Relaxed structures: Fe2Ni3

The outermost plane of Ni on both faces of a (100) film of Fe2Ni3 was replaced by Co, Pd or Pt. The film has 10 atoms in its cell. They relaxed, at the in-plane lattice that an earlier step gave it.

A (100) film of Fe2Ni3, about 7 Å thick ({211} on the underlying cubic axes), spin-polarized, relaxed in PBE (VASP):
10
Lattice="6.1947 0 0 0 2.5135 0 0 0 19.5078" pbc="T T F"
Ni 2.977 1.257 6.625
Fe 0.97 0 7.268
Ni 5.163 1.257 7.924
Fe 3.129 0 8.664
Ni 1.038 1.257 9.412
Ni 5.138 0 10.095
Fe 3.046 1.257 10.844
Ni 1.012 0 11.584
Fe 5.206 1.257 12.24
Ni 3.198 0 12.883

A (100) film of Fe2Ni3, about 7 Å thick ({211} on the underlying cubic axes), with Co for the outermost Ni, spin-polarized, relaxed in PBE (VASP):
10
Lattice="6.1947 0 0 0 2.5135 0 0 0 19.2575" pbc="T T F"
Co 3.047 1.257 6.511
Fe 0.994 0 7.153
Ni 5.171 1.257 7.779
Fe 3.119 0 8.539
Ni 1.034 1.257 9.308
Ni 5.142 0 9.95
Fe 3.056 1.257 10.718
Ni 1.004 0 11.479
Fe 5.181 1.257 12.104
Co 3.129 0 12.747

A (100) film of Fe2Ni3, about 7 Å thick ({211} on the underlying cubic axes), with Pd for the outermost Ni, spin-polarized, relaxed in PBE (VASP):
10
Lattice="6.1947 0 0 0 2.5135 0 0 0 19.2575" pbc="T T F"
Pd 3.067 1.257 6.249
Fe 0.953 0 7.13
Ni 5.18 1.257 7.837
Fe 3.121 0 8.526
Ni 1.046 1.257 9.255
Ni 5.129 0 10.002
Fe 3.054 1.257 10.731
Ni 0.995 0 11.421
Fe 5.222 1.257 12.128
Pd 3.108 0 13.008

A (100) film of Fe2Ni3, about 7 Å thick ({211} on the underlying cubic axes), with Pt for the outermost Ni, spin-polarized, relaxed in PBE (VASP):
10
Lattice="6.1947 0 0 0 2.5135 0 0 0 19.2575" pbc="T T F"
Pt 3.06 1.257 6.273
Fe 0.958 0 7.113
Ni 5.188 1.257 7.817
Fe 3.121 0 8.534
Ni 1.037 1.257 9.26
Ni 5.139 0 9.997
Fe 3.055 1.257 10.723
Ni 0.987 0 11.44
Fe 5.217 1.257 12.144
Pt 3.116 0 12.984
